Relaxed structures: Al3Ni2

The outermost plane of Al on both faces of a (0001) film of Al3Ni2 was replaced by Ti, In or Pt. The film has 10 atoms in its cell. They relaxed, at the in-plane lattice that an earlier step gave it.

A (0001) film of Al3Ni2, about 10 Å thick, relaxed in PBEsol (VASP):
10
Lattice="4.0032 0 0 -2.0016 3.4669 0 0 0 21.2856" pbc="T T F"
Al 2.002 1.156 6.577
Ni 0 2.311 7.478
Al 0 0 8.161
Ni 2.002 1.156 8.964
Al 0 2.311 9.899
Al 2.002 1.156 11.386
Ni 0 2.311 12.321
Al 0 0 13.124
Ni 2.002 1.156 13.807
Al 0 2.311 14.708

A (0001) film of Al3Ni2, about 10 Å thick, with Ti for the outermost Al, relaxed in PBEsol (VASP):
10
Lattice="4.0032 0 0 -2.0016 3.4669 0 0 0 21.1313" pbc="T T F"
Ti 2.002 1.156 6.474
Ni 0 2.311 7.38
Al 0 0 8.094
Ni 2.002 1.156 8.836
Al 0 2.311 9.838
Al 2.002 1.156 11.293
Ni 0 2.311 12.295
Al 0 0 13.037
Ni 2.002 1.156 13.751
Ti 0 2.311 14.657

A (0001) film of Al3Ni2, about 10 Å thick, with In for the outermost Al, relaxed in PBEsol (VASP):
10
Lattice="4.0032 0 0 -2.0016 3.4669 0 0 0 21.1313" pbc="T T F"
In 2.002 1.156 6.204
Ni 0 2.311 7.423
Al 0 0 8.186
Ni 2.002 1.156 8.874
Al 0 2.311 9.839
Al 2.002 1.156 11.292
Ni 0 2.311 12.257
Al 0 0 12.946
Ni 2.002 1.156 13.708
In 0 2.311 14.927

A (0001) film of Al3Ni2, about 10 Å thick, with Pt for the outermost Al, relaxed in PBEsol (VASP):
10
Lattice="4.0032 0 0 -2.0016 3.4669 0 0 0 21.1313" pbc="T T F"
Pt 2.002 1.156 6.388
Al 0 0 7.6
Ni 0 2.311 7.558
Ni 2.002 1.156 8.863
Al 0 2.311 9.858
Al 2.002 1.156 11.273
Ni 0 2.311 12.268
Al 0 0 13.532
Ni 2.002 1.156 13.573
Pt 0 2.311 14.743
